ZrPtNi3Pd (Cc)

ZrPtNi3Pd was built from ZrPtNi4 (F-43m) by replacing 25% of the Ni by Pd in an ordered pattern, then rearranging the Pd and Ni atoms into a pattern of space group Cc.

r2SCAN: meta-GGA DFT (our DFT code), gave the structure
HSE06: hybrid DFT (our DFT code), at the r2SCAN geometry
PBEsol: plane-wave DFT (our DFT code), relaxed for itself

Computing times, on virtual CPUs of a shared AMD EPYC server
Method | k-points | One run
r2SCAN (our DFT code) | 7×7×7 | 3.5 min on 2 CPUs
r2SCAN (GPAW) | 7×7×7 | not given
PBEsol (our DFT code) | 7×7×7 | 2.4 min on 2 CPUs
r2SCAN (our DFT code, second run) | 7×7×7 | 3.9 min on 1 CPU
HSE06 (our DFT code) | 7×7×7 | 3.8 min on 16 CPUs
One run is the wall time to compute the 12-atom cell from scratch, at fixed geometry with those k-points, plus any analysis of its bands, orbitals and charges, which differs between methods.

The properties listed below are for a state with no moment on Ni. HSE06 tends to make a metal's bands too wide and its moments too large, so a GGA is often nearer to measurement. The density of states is a broadened average over interpolated bands, and can be 20% or more from the value at the Fermi level itself. The k-mesh alone can make changes of about 3% in the density of states, so its trend here is hardly resolved.

The crystal is monoclinic (Cc). Its primitive cell in extended XYZ format, in Å:
12
Lattice="-0.0306 -3.4853 -3.3979 -3.4859 0.04 3.3971 -3.2942 3.3637 -6.9089" pbc="T T T"
Ni -2.607 -1.023 -6.014
Ni -2.52 -0.778 0.838
Ni -2.551 0.825 -0.875
Ni -4.178 2.526 -4.329
Ni -4.205 0.769 -6.033
Ni -4.279 0.856 0.819
Pd -5.958 0.81 -4.322
Pd -4.315 -0.875 -0.867
Zr -6.768 3.395 -3.508
Zr -3.397 -0.053 -3.451
Pt -5.083 1.719 -1.742
Pt -1.756 -1.772 -1.685

Property | r2SCAN | HSE06 | PBEsol
Formation energy (eV/atom) | −0.475 | n/a | −0.492
Volume per atom (Å³) | 13.56 | n/a | 13.35
Density of states within 0.4 eV of E_F (states/eV per atom) | 0.93 | 0.54 | 1.05

It has no band gap in r2SCAN, and the states at the Fermi level are mainly Ni d. It has none in HSE06 either.

At 0 K, the machine-learned potential PET-OMat-S finds no imaginary vibration in a supercell of 48 atoms. In r2SCAN another ordering, of space group Cm, lies 3 meV/atom lower.